Relaxed structures: MoTe2

Biaxial strain was applied to MoTe2 in the (001) plane. Positive strain is tensile. The atoms and the rest of the lattice relaxed, so that the only stress is the imposed one.

MoTe2 (P21/m), -0.8% biaxial strain in the (001) plane, relaxed in PBE+D3(BJ) (VASP):
{"group": "P2_1/m", "cell": {"a": 6.284, "b": 3.442, "c": 13.385, "beta": 94.05}, "sites": [["Mo", "2e", 0.1823, 0.25, 0.0081], ["Mo", "2e", 0.3197, 0.75, 0.5064], ["Te", "2e", 0.0535, 0.25, 0.3924], ["Te", "2e", 0.0961, 0.75, 0.1554], ["Te", "2e", 0.4114, 0.75, 0.8928], ["Te", "2e", 0.4431, 0.25, 0.6547]]}

MoTe2 (P21/m), -1.6% biaxial strain in the (001) plane, relaxed in PBE+D3(BJ) (VASP):
{"group": "P2_1/m", "cell": {"a": 6.234, "b": 3.415, "c": 13.563, "beta": 94.04}, "sites": [["Mo", "2e", 0.1821, 0.25, 0.0081], ["Mo", "2e", 0.3198, 0.75, 0.5065], ["Te", "2e", 0.0528, 0.25, 0.3921], ["Te", "2e", 0.0965, 0.75, 0.1542], ["Te", "2e", 0.4114, 0.75, 0.8925], ["Te", "2e", 0.4434, 0.25, 0.6536]]}

MoTe2 (P21/m), -2.4% biaxial strain in the (001) plane, relaxed in PBE+D3(BJ) (VASP):
{"group": "P2_1/m", "cell": {"a": 6.183, "b": 3.387, "c": 13.787, "beta": 93.74}, "sites": [["Mo", "2e", 0.1822, 0.25, 0.0078], ["Mo", "2e", 0.3196, 0.75, 0.5067], ["Te", "2e", 0.0537, 0.25, 0.3918], ["Te", "2e", 0.096, 0.75, 0.1524], ["Te", "2e", 0.4127, 0.75, 0.8921], ["Te", "2e", 0.4428, 0.25, 0.652]]}

MoTe2 (P21/m), -2.4% biaxial strain in the (001) plane, other dimensions held, relaxed in PBE+D3(BJ) (VASP):
{"group": "P2_1/m", "cell": {"a": 6.183, "b": 3.387, "c": 13.264, "beta": 93.91}, "sites": [["Mo", "2e", 0.1826, 0.25, 0.0083], ["Mo", "2e", 0.3193, 0.75, 0.5064], ["Te", "2e", 0.053, 0.25, 0.3901], ["Te", "2e", 0.095, 0.75, 0.1579], ["Te", "2e", 0.4116, 0.75, 0.8905], ["Te", "2e", 0.443, 0.25, 0.6572]]}
